Relaxed structures: SnSi4C5

The amount of N in SnSi4C5 was varied, by putting it in place of one C atom (site 3 of 5) in cells of 30 and 10 atoms. In each cell the atoms and the lattice relaxed.

N substituting for C (site 3 of 5) in SnSi4C5 (R3m), 6.67% N, spin-polarized, relaxed in PBE (VASP):
30
Lattice="4.7902 -2.7656 0.0003 4.7894 2.7643 0.0002 -1.5961 0.9215 13.0899" pbc="T T T"
Si 1.598 -0.923 0.6
Si 4.789 -0.923 0.6
Si 3.193 1.844 0.6
C 1.595 -0.921 2.5
C 4.791 -0.921 2.498
C 3.193 1.841 2.498
Si -0.001 0.001 3.111
Si 3.194 0 3.112
Si 6.386 -0.002 3.112
C -0.003 0.002 4.963
C 3.194 0 4.963
C 6.386 -0.002 4.963
Sn 3.19 -1.842 5.892
Sn 1.596 0.919 5.89
Sn 4.792 0.923 5.891
C 3.188 -1.84 8.124
C 1.598 0.913 8.123
C 4.798 0.924 8.123
Si 1.598 -0.923 8.673
Si 4.791 -0.923 8.68
Si 3.194 1.842 8.68
N 1.597 -0.922 10.576
C 4.792 -0.922 10.58
C 3.193 1.841 10.58
Si 3.224 -1.861 11.207
Si 4.763 0.906 11.206
Si 1.596 0.952 11.206
C 3.184 -1.838 13.073
C 1.597 0.909 13.073
C 4.801 0.926 13.073

N substituting for C (site 3 of 5) in SnSi4C5 (R3m), 20% N, spin-polarized, relaxed in PBE (VASP):
10
Lattice="-3.2117 0 0 1.6058 -2.7814 0 1.6058 0.9271 12.9308" pbc="T T T"
Si -1.606 -0.927 0.547
C -1.606 -0.927 2.446
Si 0 0 3.056
C 0 0 4.91
Sn 0 -1.854 5.835
C 0 -1.854 8.118
Si 1.606 -0.927 8.608
N 1.606 -0.927 10.464
Si 0 -1.854 11.026
C 0 -1.854 12.877
